Relaxed structures: HgGaSn2O6

Biaxial strain was applied to HgGaSn2O6 in the (0001) plane. Positive strain is tensile. Indices refer to the conventional cell of the ordered crystal (R3). The atoms and the rest of the lattice relaxed, so that the only stress is the imposed one.

HgGaSn2O6 (R3), +1% biaxial strain in the (0001) plane, relaxed in PBEsol (VASP):
{"group": "R3", "cell": {"a": 5.572, "c": 13.97}, "sites": [["Ga", "3a", 0, 0, 0.3601], ["Hg", "3a", 0, 0, 0.6103], ["O", "9b", 0.003, 0.3604, 0.0925], ["O", "9b", 0.0851, 0.7169, 0.9201], ["Sn", "3a", 0, 0, 0.1437], ["Sn", "3a", 0, 0, 0.8483]]}

HgGaSn2O6 (R3), +2% biaxial strain in the (0001) plane, relaxed in PBEsol (VASP):
{"group": "R3", "cell": {"a": 5.628, "c": 13.825}, "sites": [["Ga", "3a", 0, 0, 0.6391], ["Hg", "3a", 0, 0, 0.391], ["O", "9b", 0.0271, 0.3367, 0.2406], ["O", "9b", 0.0357, 0.6185, 0.4133], ["Sn", "3a", 0, 0, 0.1513], ["Sn", "3a", 0, 0, 0.8568]]}

HgGaSn2O6 (R3), +3% biaxial strain in the (0001) plane, relaxed in PBEsol (VASP):
{"group": "R3", "cell": {"a": 5.683, "c": 13.69}, "sites": [["Ga", "3a", 0, 0, 0.6384], ["Hg", "3a", 0, 0, 0.3923], ["O", "9b", 0.0269, 0.3374, 0.2403], ["O", "9b", 0.0364, 0.6205, 0.4134], ["Sn", "3a", 0, 0, 0.151], ["Sn", "3a", 0, 0, 0.8571]]}

HgGaSn2O6 (R3), +3% biaxial strain in the (0001) plane, other dimensions held, relaxed in PBEsol (VASP):
{"group": "R3", "cell": {"a": 5.683, "c": 14.122}, "sites": [["Ga", "3a", 0, 0, 0.3622], ["Hg", "3a", 0, 0, 0.6087], ["O", "9b", 0.0059, 0.3566, 0.093], ["O", "9b", 0.0824, 0.7138, 0.9188], ["Sn", "3a", 0, 0, 0.1464], ["Sn", "3a", 0, 0, 0.8473]]}
